Crystal record: YLu2Cu3 (P4/mmm)

YLu2Cu3 was built from YSc2Au3 (P4/mmm) by replacing Sc by Lu, then replacing Au by Cu.

How was it computed?
VASP relaxed the cell in r2SCAN, with PBE PAW potentials (Cu, Y_sv, Lu), a 500 eV cutoff, Gaussian smearing of 0.1 eV. A copy was also relaxed with PBEsol (VASP) and the machine-learned potential SevenNet-l3i5.

Computing times, on virtual CPUs of a shared Intel Xeon server
Method | k-points | One run
r2SCAN (VASP) | 10×10×4 | not given
r2SCAN (GPAW) | 10×10×4 | 3.7 min on 6 CPUs
PBEsol (VASP) | 10×10×4 | not given
mBEEF (VASP) | 10×10×4 | not given
SevenNet-l3i5 | n/a | under 1 s on 1 CPU
One run is the wall time to compute the 6-atom cell from scratch, at fixed geometry with those k-points, plus any analysis of its bands, orbitals and charges, which differs between methods.

The density of states is a broadened average over interpolated bands, and can be 20% or more from the value at the Fermi level itself.

Where are the atoms?
data_YLu2Cu3
_symmetry_space_group_name_H-M 'P4/mmm'
_symmetry_Int_Tables_number 123
_cell_length_a 3.405
_cell_length_b 3.405
_cell_length_c 10.163
_cell_angle_alpha 90
_cell_angle_beta 90
_cell_angle_gamma 90
loop_
_atom_site_label
_atom_site_fract_x
_atom_site_fract_y
_atom_site_fract_z
Lu1 0 0 0.3361
Y1 0 0 0
Cu1 0.5 0.5 0.5
Cu2 0.5 0.5 0.1773

What does the calculation predict?
Method | Formation energy (eV/atom) | Volume per atom (Å³) | Bulk modulus (GPa) | Density of states at E_F (states/eV per atom)
r2SCAN | −0.268 | 19.64 | n/a | 0.49
PBEsol | −0.247 | 19.12 | n/a | 0.50
SevenNet-l3i5 | −0.283 | 19.92 | 75 | n/a

It has no band gap in r2SCAN.

What is known of its stability?
At 0 K, SevenNet-l3i5 finds no imaginary vibration in a supercell of 24 atoms.